Computed properties of KNaNiF4 (I4mm)

The starting structure is that of K2NiF4 (I4/mmm), with 1/2 of the K replaced by Na in one ordered arrangement.

Method
The geometry is from PBEsol (420 eV cutoff) under symmetry constraints. Single-point runs followed with the hybrid PBE0 and r2SCAN. Values from the machine-learned potential SevenNet-l3i5 follow a separate relaxation.

Computing times, on virtual CPUs of a shared Intel Xeon (Granite Rapids) server
Method | k-points | One run
PBEsol | 4×5×5 | 2.1 min on 2 CPUs
r2SCAN | 4×5×5 | 3.1 min on 2 CPUs
PBE0 | 3×3×3 | 2.9 min on 4 CPUs
SevenNet-l3i5 | n/a | 1.1 s on 1 CPU
One run is the wall time to compute the 14-atom cell from scratch, at fixed geometry with those k-points, plus any analysis of its bands, orbitals and charges, which differs between methods.

A machine-learned potential finds that this structure, once disturbed, distorts and gains at least 6 meV per atom. Bulk KNaNiF4 was computed with one antiparallel order, which can lower its symmetry. At its relaxed geometry under PBEsol, the parallel order ends about 180 meV per magnetic atom higher, and no other order was tried.

Structure
Tetragonal, I4mm (No. 107), with a = 3.942 Å, c = 12.371 Å
F 4b (0, 1/2, 0.4942), 2a (0, 0, 0.8433), 2a (0, 0, 0.1635)
Na 2a (0, 0, 0.3587)
K 2a (0, 0, 0.6456)
Ni 2a (0, 0, 0.0006)

Ni has 6 F at 1.95 to 2.01 Å.

Properties
Band gap (eV): PBEsol gives 1.58, PBE0 gives 7.13, r2SCAN gives 3.42
Formation energy (eV/atom): PBEsol gives −2.281
Volume per atom (Å³): PBEsol gives 13.73, SevenNet-l3i5 gives 14.64

In PBEsol the gap is nearly direct; the valence edge is mainly Ni d; the conduction edge is mainly Ni d.

Stability
At 0 K, SevenNet-l3i5 finds it unstable, with imaginary vibration at the zone centre (down to 97i cm⁻¹).